Relaxed structures: Lu2ScTl9

In Lu2ScTl9, every Tl atom was replaced by Mg, Zn or Ga. Each began in the structure of Lu2ScTl9, and the atoms and the lattice relaxed within its symmetry.

Lu2ScTl9 (P-3m1), relaxed in RPBE (SIESTA):
{"group": "P-3m1", "cell": {"a": 6.819, "c": 8.362}, "sites": [["Lu", "2d", "1/3", "2/3", 0.6604], ["Sc", "1a", 0, 0, 0], ["Tl", "3e", 0, 0.5, 0], ["Tl", "6i", 0.1652, 0.3305, 0.3297]]}

Lu2ScMg9 (P-3m1), relaxed in RPBE (SIESTA):
{"group": "P-3m1", "cell": {"a": 6.535, "c": 8.008}, "sites": [["Lu", "2d", "1/3", "2/3", 0.6628], ["Mg", "3e", 0, 0.5, 0], ["Mg", "6i", 0.1655, 0.331, 0.3294], ["Sc", "1a", 0, 0, 0]]}

Lu2ScZn9 (P-3m1), unstable to distortion according to a learned potential, relaxed in RPBE (SIESTA):
{"group": "P-3m1", "cell": {"a": 5.908, "c": 7.241}, "sites": [["Lu", "2d", "1/3", "2/3", 0.6625], ["Sc", "1a", 0, 0, 0], ["Zn", "3e", 0, 0.5, 0], ["Zn", "6i", 0.1654, 0.3309, 0.3274]]}

Lu2ScGa9 (P-3m1), relaxed in PBE (VASP):
{"group": "P-3m1", "cell": {"a": 5.914, "c": 7.299}, "sites": [["Ga", "3e", 0, 0.5, 0], ["Ga", "6i", 0.1652, 0.3305, 0.3281], ["Lu", "2d", "1/3", "2/3", 0.6622], ["Sc", "1a", 0, 0, 0]]}

Lu2ScGa9 (P-3m1), relaxed in RPBE (SIESTA):
{"group": "P-3m1", "cell": {"a": 6.001, "c": 7.41}, "sites": [["Ga", "3e", 0, 0.5, 0], ["Ga", "6i", 0.1651, 0.3302, 0.3282], ["Lu", "2d", "1/3", "2/3", 0.6618], ["Sc", "1a", 0, 0, 0]]}

Lu2ScMg9 (P-3m1), held on the lattice of Lu2ScTl9, relaxed in PBE (VASP):
{"group": "P-3m1", "cell": {"a": 6.685, "c": 8.226}, "sites": [["Lu", "2d", "1/3", "2/3", 0.6628], ["Mg", "3e", 0, 0.5, 0], ["Mg", "6i", 0.1652, 0.3303, 0.3293], ["Sc", "1a", 0, 0, 0]]}

Lu2ScMg9 (P-3m1), held on the lattice of Lu2ScTl9, relaxed in RPBE (SIESTA):
{"group": "P-3m1", "cell": {"a": 6.82, "c": 8.362}, "sites": [["Lu", "2d", "1/3", "2/3", 0.6628], ["Mg", "3e", 0, 0.5, 0], ["Mg", "6i", 0.1654, 0.3308, 0.3294], ["Sc", "1a", 0, 0, 0]]}
